Relaxed structures: Cd2MnO4

Hydrostatic pressure was applied to Cd2MnO4. The atoms and the lattice relaxed at each pressure.

Cd2MnO4 (Fmmm), spin-polarized, unstable to distortion according to a learned potential, relaxed in PBEsol (GPAW):
{"group": "Fmmm", "cell": {"a": 5.155, "b": 5.156, "c": 11.825}, "sites": [["Cd", "8i", 0, 0, 0.3492], ["Mn", "4a", 0, 0, 0], ["O", "8e", 0.25, 0.25, 0], ["O", "8i", 0, 0, 0.165]]}

Cd2MnO4 (Fmmm), spin-polarized, unstable to distortion according to a learned potential, relaxed in LDA (CP2K):
{"group": "Fmmm", "cell": {"a": 5.095, "b": 5.096, "c": 11.837}, "sites": [["Cd", "8i", 0, 0, 0.3483], ["Mn", "4a", 0, 0, 0], ["O", "8e", 0.25, 0.25, 0], ["O", "8i", 0, 0, 0.1637]]}

Cd2MnO4 (Fmmm), at 2.5 GPa, spin-polarized, relaxed in PBEsol (GPAW):
{"group": "Fmmm", "cell": {"a": 5.131, "b": 5.132, "c": 11.776}, "sites": [["Cd", "8i", 0, 0, 0.3493], ["Mn", "4a", 0, 0, 0], ["O", "8e", 0.25, 0.25, 0], ["O", "8i", 0, 0, 0.1653]]}

Cd2MnO4 (Fmmm), at 2.5 GPa, spin-polarized, relaxed in LDA (CP2K):
{"group": "Fmmm", "cell": {"a": 5.074, "b": 5.075, "c": 11.786}, "sites": [["Cd", "8i", 0, 0, 0.3483], ["Mn", "4a", 0, 0, 0], ["O", "8e", 0.25, 0.25, 0], ["O", "8i", 0, 0, 0.1639]]}

Cd2MnO4 (Fmmm), at 5 GPa, spin-polarized, relaxed in PBEsol (GPAW):
{"group": "Fmmm", "cell": {"a": 5.108, "b": 5.109, "c": 11.728}, "sites": [["Cd", "8i", 0, 0, 0.3494], ["Mn", "4a", 0, 0, 0], ["O", "8e", 0.25, 0.25, 0], ["O", "8i", 0, 0, 0.1655]]}

Cd2MnO4 (Fmmm), at 5 GPa, spin-polarized, relaxed in LDA (CP2K):
{"group": "Fmmm", "cell": {"a": 5.054, "b": 5.055, "c": 11.738}, "sites": [["Cd", "8i", 0, 0, 0.3484], ["Mn", "4a", 0, 0, 0], ["O", "8e", 0.25, 0.25, 0], ["O", "8i", 0, 0, 0.1642]]}

Cd2MnO4 (Fmmm), at 7.5 GPa, spin-polarized, relaxed in PBEsol (GPAW):
{"group": "Fmmm", "cell": {"a": 5.087, "b": 5.088, "c": 11.684}, "sites": [["Cd", "8i", 0, 0, 0.3494], ["Mn", "4a", 0, 0, 0], ["O", "8e", 0.25, 0.25, 0], ["O", "8i", 0, 0, 0.1657]]}

Cd2MnO4 (Fmmm), at 7.5 GPa, spin-polarized, relaxed in LDA (CP2K):
{"group": "Fmmm", "cell": {"a": 5.035, "b": 5.036, "c": 11.692}, "sites": [["Cd", "8i", 0, 0, 0.3485], ["Mn", "4a", 0, 0, 0], ["O", "8e", 0.25, 0.25, 0], ["O", "8i", 0, 0, 0.1644]]}
